CsAuZnTe2 (Cmme)

The starting structure is a calculated one from the Alexandria database (agm005006742).

Method
The geometry is from r2SCAN (our DFT code, 500 eV cutoff) under symmetry constraints. Values from the hybrid HSE06 (our DFT code), PBEsol (our DFT code) and LDA+U (VASP; U = 5 eV on Zn d) follow a separate relaxation.

Computing times, on virtual CPUs of a shared AMD EPYC server
Method | k-points | One run
r2SCAN (our DFT code) | 5×5×4 | 1.7 min on 1 CPU
r2SCAN (GPAW) | 5×5×4 | not given
PBEsol (our DFT code) | 5×5×4 | 72 s on 1 CPU
LDA+U (VASP) | 5×5×4 | not given
MS2 (GPAW) | 5×5×4 | not given
mTASK (VASP) | 5×5×4 | not given
r2SCANh (VASP) | 3×3×3 | not given
HSE06 (our DFT code) | 5×5×4 | 51 s on 8 CPUs
One run is the wall time to compute the 10-atom cell from scratch, at fixed geometry with those k-points, plus any analysis of its bands, orbitals and charges, which differs between methods.

Spin-orbit coupling is left out of the properties listed below, though the crystal holds Te.

Structure
The crystal is orthorhombic (Cmme). Its primitive cell in fractional coordinates:
a, b, c = 8.02, 8.02, 7.192 Å; α, β, γ = 90°, 90°, 130.58°
Zn 0.75 0.75 0
Zn 0.25 0.25 0
Te 0.3974 0.6026 0.7948
Te 0.6026 0.3974 0.2052
Te 0.1026 0.8974 0.7948
Te 0.8974 0.1026 0.2052
Cs 0.25 0.75 0.2722
Cs 0.75 0.25 0.7278
Au 0.5 0.5 0.5
Au 0 0 0.5

Zn has 4 Te at 2.69 Å.

Properties
Property | r2SCAN | HSE06 | PBEsol | LDA+U
Band gap (eV) | 1.72 | 2.19 | 1.21 | 1.13
Formation energy (eV/atom) | −0.713 | −0.715 | −0.535 | n/a
Volume per atom (Å³) | 35.13 | 35.95 | 33.33 | 31.59
Bulk modulus (GPa) | n/a | 16 | 19 | n/a
Harmonic-mean hole mass (m_e) | 0.57 | 0.57 | 0.49 | n/a
Shear modulus (GPa) | n/a | 5 | 5 | n/a
Debye temperature from elasticity (K) | n/a | 94 | 91 | n/a
Highest TO phonon at Γ (cm⁻¹) | 190 | 191 | 194 | n/a

In r2SCAN the gap is indirect; the conduction edge is mainly Zn s and Au p.

Stability
At 0 K, r2SCAN finds no imaginary vibration at the zone centre, though the machine-learned potential MACE-MPA-0 finds a vibration that is very soft or unstable.